Relaxed structures: Cd2Zn3Se5

One point defect at a time was put into Cd2Zn3Se5: Se vacancy (site 2 of 5); Se vacancy (site 4 of 5). The perfect cell has 40 atoms. Its lattice was held, and the atoms relaxed.

A neutral Se vacancy (site 2 of 5) in Cd2Zn3Se5 (R3m), 40-atom cell, relaxed in HSE06:
39
Lattice="8.293 0 0 4.1465 -7.182 0 4.1465 2.394 -17.068" pbc="T T T"
Se 8.29 -4.752 -14.538
Se 6.217 -1.207 -14.456
Se 12.454 -4.785 -14.444
Se 10.395 -1.203 -14.424
Zn 8.304 -2.397 -13.663
Zn 6.209 1.205 -13.715
Zn 10.396 1.208 -13.689
Zn 12.459 -2.412 -13.606
Se 8.34 -2.44 -11.192
Se 6.228 1.166 -11.234
Se 10.405 1.168 -11.219
Se 12.476 -2.483 -11.124
Cd 4.172 -0.05 -10.162
Cd 8.315 -0.027 -10.185
Cd 6.304 -3.654 -10.081
Cd 10.372 -3.667 -10.062
Se 4.183 -0.147 -7.501
Se 8.339 -0.066 -7.528
Se 10.37 -3.752 -7.384
Se 6.384 -3.737 -7.413
Zn 6.294 -1.318 -6.77
Zn 10.37 -1.319 -6.758
Zn 12.542 -4.838 -6.667
Zn 8.365 -5.053 -6.391
Se 2.179 -1.195 -4.281
Se 6.144 -1.094 -4.314
Se 4.3 -4.86 -4.247
Zn 9.285 -5.929 -3.825
Zn 6.452 -5.905 -3.675
Zn 4.266 -2.548 -3.488
Zn 8.285 -1.614 -3.331
Se 10.24 -5.877 -1.34
Se 6.272 -5.924 -1.157
Se 4.136 -2.347 -1.033
Se 8.263 -2.288 -1.032
Cd 12.356 -6.985 -0.16
Cd 10.345 -3.592 -0.062
Cd 8.333 -7.096 -0.02
Cd 6.191 -3.572 -0.012

A neutral Se vacancy (site 2 of 5) in Cd2Zn3Se5 (R3m), 40-atom cell, relaxed in PBEsol:
39
Lattice="8.1941 0 0 4.0971 -7.0963 0 4.0971 2.3654 -16.8965" pbc="T T T"
Se 8.193 -4.686 -14.423
Se 12.308 -4.723 -14.301
Se 6.139 -1.195 -14.303
Se 10.275 -1.191 -14.271
Zn 6.13 1.197 -13.594
Zn 10.279 1.199 -13.568
Zn 8.206 -2.369 -13.528
Zn 12.309 -2.386 -13.451
Se 8.241 -2.416 -11.083
Se 6.146 1.153 -11.139
Se 10.28 1.158 -11.124
Se 12.317 -2.469 -10.994
Cd 8.213 -0.023 -10.08
Cd 4.116 -0.051 -10.05
Cd 6.234 -3.616 -9.95
Cd 10.232 -3.64 -9.917
Se 4.117 -0.156 -7.413
Se 8.231 -0.071 -7.446
Se 6.296 -3.713 -7.308
Se 10.206 -3.743 -7.265
Zn 6.207 -1.312 -6.71
Zn 10.233 -1.327 -6.688
Zn 12.368 -4.789 -6.581
Zn 8.219 -5.029 -6.232
Se 6.065 -1.06 -4.275
Se 4.269 -4.831 -4.179
Se 2.18 -1.168 -4.241
Zn 9.145 -5.88 -3.783
Zn 6.479 -5.786 -3.723
Zn 4.219 -2.525 -3.457
Zn 8.203 -1.54 -3.294
Se 10.125 -5.782 -1.385
Se 6.227 -5.844 -1.208
Se 4.09 -2.303 -1.028
Se 8.157 -2.262 -1.031
Cd 12.231 -6.883 -0.201
Cd 10.223 -3.54 -0.053
Cd 8.253 -6.983 -0.022
Cd 6.11 -3.545 -0.005

A neutral Se vacancy (site 2 of 5) in Cd2Zn3Se5 (R3m), 40-atom cell, relaxed in r2SCAN:
39
Lattice="8.2475 0 0 4.1237 -7.1425 0 4.1237 2.3808 -17.0265" pbc="T T T"
Se 8.244 -4.721 -14.52
Se 12.386 -4.757 -14.407
Se 6.18 -1.202 -14.416
Se 10.341 -1.198 -14.381
Zn 6.171 1.201 -13.69
Zn 10.342 1.205 -13.663
Zn 8.259 -2.385 -13.631
Zn 12.39 -2.401 -13.56
Se 8.296 -2.428 -11.176
Se 6.188 1.161 -11.225
Se 10.347 1.167 -11.209
Se 12.402 -2.478 -11.092
Cd 8.267 -0.023 -10.155
Cd 4.145 -0.049 -10.128
Cd 10.305 -3.656 -10.004
Cd 6.275 -3.635 -10.034
Se 4.152 -0.156 -7.471
Se 8.293 -0.073 -7.501
Se 6.353 -3.729 -7.373
Se 10.297 -3.757 -7.33
Zn 6.256 -1.317 -6.755
Zn 10.309 -1.331 -6.733
Zn 12.47 -4.817 -6.638
Zn 8.299 -5.055 -6.302
Se 2.177 -1.19 -4.273
Se 6.107 -1.073 -4.31
Se 4.315 -4.843 -4.232
Zn 9.193 -5.92 -3.811
Zn 6.493 -5.846 -3.716
Zn 4.248 -2.54 -3.483
Zn 8.245 -1.562 -3.327
Se 10.174 -5.822 -1.384
Se 6.249 -5.89 -1.196
Se 8.204 -2.269 -1.052
Se 4.115 -2.327 -1.043
Cd 12.287 -6.926 -0.186
Cd 10.279 -3.558 -0.059
Cd 8.294 -7.042 -0.019
Cd 6.153 -3.564 -0.005

A neutral Se vacancy (site 4 of 5) in Cd2Zn3Se5 (R3m), 40-atom cell, relaxed in HSE06:
{"group": "R3m", "cell": {"a": 8.293, "c": 51.204}, "sites": [["Cd", "3a", 0, 0, 0.8002], ["Cd", "3a", 0, 0, 0.9998], ["Cd", "9b", 0.1673, 0.3345, 0.3336], ["Cd", "9b", 0.2026, 0.4051, 0.1332], ["Se", "3a", 0, 0, 0.0518], ["Se", "3a", 0, 0, 0.2485], ["Se", "3a", 0, 0, 0.6466], ["Se", "3a", 0, 0, 0.853], ["Se", "9b", 0.1667, 0.3335, 0.5834], ["Se", "9b", 0.1675, 0.3349, 0.9798], ["Se", "9b", 0.1683, 0.3367, 0.3862], ["Se", "9b", 0.1687, 0.3374, 0.1856], ["Se", "9b", 0.1733, 0.3466, 0.7837], ["Zn", "3a", 0, 0, 0.1991], ["Zn", "3a", 0, 0, 0.3919], ["Zn", "3a", 0, 0, 0.5979], ["Zn", "9b", 0.0005, 0.5003, 0.2014], ["Zn", "9b", 0.1678, 0.3356, 0.9311], ["Zn", "9b", 0.1708, 0.3417, 0.7364]]}

A neutral Se vacancy (site 4 of 5) in Cd2Zn3Se5 (R3m), 40-atom cell, relaxed in PBEsol:
{"group": "R3m", "cell": {"a": 8.194, "c": 50.689}, "sites": [["Cd", "3a", 0, 0, 0.5003], ["Cd", "3a", 0, 0, 0.7], ["Cd", "9b", 0.0008, 0.5004, 0.4992], ["Cd", "9b", 0.0779, 0.5389, 0.7004], ["Se", "3a", 0, 0, 0.2519], ["Se", "3a", 0, 0, 0.4481], ["Se", "3a", 0, 0, 0.6471], ["Se", "3a", 0, 0, 0.8534], ["Se", "9b", 0, 0.5, 0.2501], ["Se", "9b", 0.0023, 0.5012, 0.8538], ["Se", "9b", 0.0045, 0.5022, 0.4467], ["Se", "9b", 0.0046, 0.5023, 0.648], ["Se", "9b", 0.0161, 0.5081, 0.0493], ["Zn", "3a", 0, 0, 0.1076], ["Zn", "3a", 0, 0, 0.3014], ["Zn", "3a", 0, 0, 0.9021], ["Zn", "9b", 0.0027, 0.5014, 0.9024], ["Zn", "9b", 0.0087, 0.5043, 0.0968], ["Zn", "9b", 0.1669, 0.3337, 0.632]]}

A neutral Se vacancy (site 4 of 5) in Cd2Zn3Se5 (R3m), 40-atom cell, relaxed in r2SCAN:
{"group": "R3m", "cell": {"a": 8.247, "c": 51.08}, "sites": [["Cd", "3a", 0, 0, 0.3004], ["Cd", "3a", 0, 0, 0.4998], ["Cd", "9b", 0.1672, 0.3344, 0.8339], ["Cd", "9b", 0.2052, 0.4105, 0.633], ["Se", "3a", 0, 0, 0.1464], ["Se", "3a", 0, 0, 0.3532], ["Se", "3a", 0, 0, 0.5519], ["Se", "3a", 0, 0, 0.7482], ["Se", "9b", 0, 0.5, 0.7499], ["Se", "9b", 0.1677, 0.3354, 0.4795], ["Se", "9b", 0.1684, 0.3369, 0.8866], ["Se", "9b", 0.1688, 0.3376, 0.6855], ["Se", "9b", 0.1741, 0.3483, 0.2838], ["Zn", "3a", 0, 0, 0.0978], ["Zn", "3a", 0, 0, 0.6989], ["Zn", "3a", 0, 0, 0.8919], ["Zn", "9b", 0.0008, 0.5004, 0.7015], ["Zn", "9b", 0.1679, 0.3359, 0.4309], ["Zn", "9b", 0.1711, 0.3422, 0.2366]]}
